Crystal record: TlLiClBr (R3m)

TlLiClBr was modelled from CsLiClBr (R3m; itself made from LiCl by substitution) by replacing Cs by Tl.

GPAW relaxed the cell in PBE, with GPAW's PBE PAW data sets, plane waves to 550 eV, Gaussian smearing of 0.02 eV. That geometry also served for the hybrid HSE06@PBE (GPAW). A copy was also relaxed with the machine-learned potential PET-OMAD-S.

Computing times, on virtual CPUs of a shared server
Method | k-points | One run
PBE (GPAW) | 8×8×8 | 2.4 min on 2 CPUs
r2SCAN (VASP) | 8×8×8 | not given
HSE06@PBE (GPAW) | 5×5×5 | 4.7 min on 2 CPUs
PET-OMAD-S | n/a | under 1 s on 1 CPU
One run is the wall time to compute the 4-atom cell from scratch, at fixed geometry with those k-points, plus any analysis of its bands, orbitals and charges, which differs between methods.

The HSE06@PBE k-mesh misses a band edge, which was reached by a step of 0.34 eV along the PBE bands. Spin-orbit coupling is left out of the properties listed below, though the crystal holds Tl. The formation energy's elemental references include the Br2 molecule.

The crystal is trigonal (R3m). Its primitive cell in JSON:
{"lattice_angstrom": [[-4.0922, 0.0, 0.0], [2.0461, -3.544, 0.0], [2.0461, 1.1813, 7.3688]], "species": ["Li", "Cl", "Br", "Tl"], "fractional": [[0.0132, 0.0066, 0.0199], [0.4587, 0.7294, 0.1881], [0.5316, 0.2658, 0.7974], [0.9964, 0.4982, 0.4947]]}

Li has 3 Br at 2.88 and 3 Cl at 2.67 Å; Tl has 3 Br at 3.25 and 3 Cl at 3.27 Å.

Band gap (eV): PBE gives 2.25, HSE06@PBE gives 3.04
Formation energy (eV/atom): PBE gives −1.305, PET-OMAD-S gives −1.299
Volume per atom (Å³): PBE gives 26.72, PET-OMAD-S gives 24.75
Bulk modulus (GPa): PET-OMAD-S gives 24

In PBE the gap is indirect; the valence edge is mainly Br p and Cl p.

At 0 K, PET-OMAD-S finds a vibration that is very soft or unstable.